Na2PbSe2 (P-3m1)

The starting structure is a calculated one from the Open Quantum Materials Database.

Method
We optimised the atoms and lattice with plane-wave HSE06 in VASP, keeping the symmetry. We then ran r2SCAN+D3(BJ) (GPAW) on the result. For comparison we relaxed it with r2SCAN (VASP) and the machine-learned potential PET-OMAD-S.

Computing times, on virtual CPUs of a shared Intel Xeon server
Method | k-points | One run
HSE06 (VASP) | 5×5×3 | not given
r2SCAN (VASP) | 7×7×4 | not given
r2SCAN+D3(BJ) (GPAW) | 7×7×4 | 2.9 min on 2 CPUs
TASK (VASP) | 7×7×4 | not given
r2SCANh (VASP) | 4×4×2 | not given
PET-OMAD-S | n/a | under 1 s on 1 CPU
One run is the wall time to compute the 5-atom cell from scratch, at fixed geometry with those k-points, plus any analysis of its bands, orbitals and charges, which differs between methods. Semilocal runs correct the energies, forces and stresses of HSE06 (VASP) for a coarse k-mesh, and a single run's time leaves them out.

Spin-orbit coupling is left out of the properties listed below, though the crystal holds Pb.

Structure
The crystal is trigonal (P-3m1). Its primitive cell in fractional coordinates:
a, b, c = 4.619, 4.619, 7.406 Å; α, β, γ = 90°, 90°, 120°
Na 0.3333 0.6667 0.3637
Na 0.6667 0.3333 0.6363
Se 0.3333 0.6667 0.7697
Se 0.6667 0.3333 0.2303
Pb 0 0 0

Stability
At 0 K, PBEsol in the program VASP finds no imaginary vibration at the zone centre.

Properties
Property | Method and value
Band gap (eV) | HSE06 gives 2.06, r2SCAN gives 1.77, r2SCAN+D3(BJ) gives 1.73
Formation energy (eV/atom) | HSE06 gives −0.922, r2SCAN gives −1.009, PET-OMAD-S gives −0.813
Volume per atom (Å³) | HSE06 gives 27.36, r2SCAN gives 27.29, PET-OMAD-S gives 26.94
Bulk modulus (GPa) | PET-OMAD-S gives 33
Harmonic-mean electron mass (m_e) | r2SCAN gives 0.292
Harmonic-mean hole mass (m_e) | r2SCAN gives 0.87
Shear modulus (GPa) | PET-OMAD-S gives 17
Debye temperature from elasticity (K) | PET-OMAD-S gives 202
Highest TO phonon at Γ (cm⁻¹) | PET-OMAD-S gives 193

In HSE06 the gap is indirect. TASK in the program VASP disagrees on the band gap, giving 2.71 eV.